Relaxed structures: Sc3InN

In Sc3InN, a fraction x of the Sc atoms was replaced by Y. Every composition used one cell of 10 atoms with 6 of these sites, and the atoms and the lattice relaxed.

Y2ScInN (P4/mmm), relaxed in PBEsol (VASP):
{"group": "P4/mmm", "cell": {"a": 4.752, "c": 4.465}, "sites": [["In", "1a", 0, 0, 0], ["N", "1d", 0.5, 0.5, 0.5], ["Sc", "1c", 0.5, 0.5, 0], ["Y", "2e", 0, 0.5, 0.5]]}

Y5ScIn2N2 (I4/mmm), relaxed in PBEsol (VASP):
{"group": "I4/mmm", "cell": {"a": 6.724, "c": 9.222}, "sites": [["In", "4c", 0, 0.5, 0], ["N", "4e", 0, 0, 0.2392], ["Sc", "2a", 0, 0, 0], ["Y", "2b", 0, 0, 0.5], ["Y", "8f", 0.25, 0.25, 0.25]]}

Y3InN (Pm-3m), relaxed in r2SCAN (VASP):
{"group": "Pm-3m", "cell": {"a": 4.81}, "sites": [["In", "1a", 0, 0, 0], ["N", "1b", 0.5, 0.5, 0.5], ["Y", "3c", 0, 0.5, 0.5]]}
